Relaxed structures: Al2PAs

Hydrostatic pressure was applied to Al2PAs. The atoms and the lattice relaxed at each pressure.

Al2PAs (Pmc21), relaxed in r2SCAN (VASP):
{"group": "Pmc2_1", "cell": {"a": 3.932, "b": 6.811, "c": 6.463}, "sites": [["Al", "2a", 0, 0.3265, 0.4947], ["Al", "2b", 0.5, 0.16, 0.0068], ["As", "2a", 0, 0.3319, 0.8751], ["P", "2b", 0.5, 0.1649, 0.3755]]}

Al2PAs (Pmc21), relaxed in TM (VASP):
{"group": "Pmc2_1", "cell": {"a": 3.917, "b": 6.785, "c": 6.44}, "sites": [["Al", "2a", 0, 0.3262, 0.4944], ["Al", "2b", 0.5, 0.1598, 0.0073], ["As", "2a", 0, 0.3319, 0.8749], ["P", "2b", 0.5, 0.1649, 0.3754]]}

Al2PAs (Pmc21), at 2 GPa, relaxed in r2SCAN (VASP):
{"group": "Pmc2_1", "cell": {"a": 3.902, "b": 6.758, "c": 6.416}, "sites": [["Al", "2a", 0, 0.3266, 0.4947], ["Al", "2b", 0.5, 0.1601, 0.0069], ["As", "2a", 0, 0.3319, 0.8749], ["P", "2b", 0.5, 0.165, 0.3755]]}

Al2PAs (Pmc21), at 2 GPa, relaxed in PBEsol (GPAW):
{"group": "Pmc2_1", "cell": {"a": 3.906, "b": 6.763, "c": 6.416}, "sites": [["Al", "2a", 0, 0.3263, 0.4943], ["Al", "2b", 0.5, 0.1599, 0.0071], ["As", "2a", 0, 0.3319, 0.8749], ["P", "2b", 0.5, 0.1649, 0.3756]]}

Al2PAs (Pmc21), at 2 GPa, relaxed in TM (VASP):
{"group": "Pmc2_1", "cell": {"a": 3.888, "b": 6.732, "c": 6.393}, "sites": [["Al", "2a", 0, 0.3262, 0.4944], ["Al", "2b", 0.5, 0.1598, 0.0074], ["As", "2a", 0, 0.332, 0.8747], ["P", "2b", 0.5, 0.1649, 0.3754]]}

Al2PAs (Pmc21), at 4 GPa, relaxed in r2SCAN (VASP):
{"group": "Pmc2_1", "cell": {"a": 3.875, "b": 6.71, "c": 6.372}, "sites": [["Al", "2a", 0, 0.3266, 0.4947], ["Al", "2b", 0.5, 0.1601, 0.007], ["As", "2a", 0, 0.332, 0.8748], ["P", "2b", 0.5, 0.1651, 0.3755]]}

Al2PAs (Pmc21), at 4 GPa, relaxed in PBEsol (GPAW):
{"group": "Pmc2_1", "cell": {"a": 3.877, "b": 6.713, "c": 6.371}, "sites": [["Al", "2a", 0, 0.3263, 0.4943], ["Al", "2b", 0.5, 0.1599, 0.0073], ["As", "2a", 0, 0.332, 0.8748], ["P", "2b", 0.5, 0.165, 0.3756]]}

Al2PAs (Pmc21), at 4 GPa, relaxed in TM (VASP):
{"group": "Pmc2_1", "cell": {"a": 3.86, "b": 6.685, "c": 6.351}, "sites": [["Al", "2a", 0, 0.3262, 0.4944], ["Al", "2b", 0.5, 0.1599, 0.0075], ["As", "2a", 0, 0.332, 0.8746], ["P", "2b", 0.5, 0.165, 0.3754]]}

Al2PAs (Pmc21), at 6 GPa, relaxed in r2SCAN (VASP):
{"group": "Pmc2_1", "cell": {"a": 3.85, "b": 6.666, "c": 6.333}, "sites": [["Al", "2a", 0, 0.3266, 0.4947], ["Al", "2b", 0.5, 0.1601, 0.0071], ["As", "2a", 0, 0.332, 0.8747], ["P", "2b", 0.5, 0.1651, 0.3755]]}

Al2PAs (Pmc21), at 6 GPa, relaxed in PBEsol (GPAW):
{"group": "Pmc2_1", "cell": {"a": 3.851, "b": 6.667, "c": 6.33}, "sites": [["Al", "2a", 0, 0.3263, 0.4943], ["Al", "2b", 0.5, 0.16, 0.0074], ["As", "2a", 0, 0.332, 0.8747], ["P", "2b", 0.5, 0.1651, 0.3756]]}

Al2PAs (Pmc21), at 6 GPa, relaxed in TM (VASP):
{"group": "Pmc2_1", "cell": {"a": 3.835, "b": 6.641, "c": 6.312}, "sites": [["Al", "2a", 0, 0.3263, 0.4944], ["Al", "2b", 0.5, 0.1599, 0.0076], ["As", "2a", 0, 0.332, 0.8745], ["P", "2b", 0.5, 0.1651, 0.3754]]}
